Relaxed structures: FeNi3

One point defect at a time was put into FeNi3: Ni vacancy; Fe-on-Ni antisite. The perfect cell has 32 atoms. Its lattice was held, and the atoms relaxed.

A neutral Fe-on-Ni antisite in FeNi3 (Pm-3m), 32-atom cell, spin-polarized, relaxed in PBEsol (VASP):
{"group": "P4/mmm", "cell": {"a": 6.973, "c": 6.973}, "sites": [["Fe", "1a", 0, 0, 0], ["Fe", "4j", 0.2504, 0.2504, 0], ["Fe", "4k", 0.2498, 0.2498, 0.5], ["Ni", "1b", 0, 0, 0.5], ["Ni", "1c", 0.5, 0.5, 0], ["Ni", "1d", 0.5, 0.5, 0.5], ["Ni", "2e", 0, 0.5, 0.5], ["Ni", "2f", 0, 0.5, 0], ["Ni", "8s", 0, 0.251, 0.25], ["Ni", "8t", 0.2498, 0.5, 0.2507]]}
